Relaxed structures: ScAlO3

In ScAlO3, every Al atom was replaced by Ga, Y or In. Each began in the structure of ScAlO3, and the atoms and the lattice relaxed within its symmetry.

ScGaO3 (R32), relaxed in r2SCAN (VASP):
{"group": "R32", "cell": {"a": 5.165, "c": 13.964}, "sites": [["Ga", "6c", 0, 0, 0.1044], ["O", "9d", 0, 0.7114, 0], ["O", "9e", 0, 0.317, 0.5], ["Sc", "6c", 0, 0, 0.394]]}

ScInO3 (R32), relaxed in r2SCAN (VASP):
{"group": "R32", "cell": {"a": 5.423, "c": 14.529}, "sites": [["In", "6c", 0, 0, 0.1064], ["O", "9d", 0, 0.6929, 0], ["O", "9e", 0, 0.29, 0.5], ["Sc", "6c", 0, 0, 0.3943]]}

ScGaO3 (R32), held on the lattice of ScAlO3, relaxed in r2SCAN (VASP):
{"group": "R32", "cell": {"a": 5.075, "c": 13.582}, "sites": [["Ga", "6c", 0, 0, 0.1051], ["O", "9d", 0, 0.7123, 0], ["O", "9e", 0, 0.3172, 0.5], ["Sc", "6c", 0, 0, 0.3933]]}

ScGaO3 (R32), held on the lattice of ScAlO3, relaxed in PBEsol (VASP):
{"group": "R32", "cell": {"a": 5.068, "c": 13.566}, "sites": [["Ga", "6c", 0, 0, 0.1056], ["O", "9d", 0, 0.7115, 0], ["O", "9e", 0, 0.3154, 0.5], ["Sc", "6c", 0, 0, 0.3929]]}
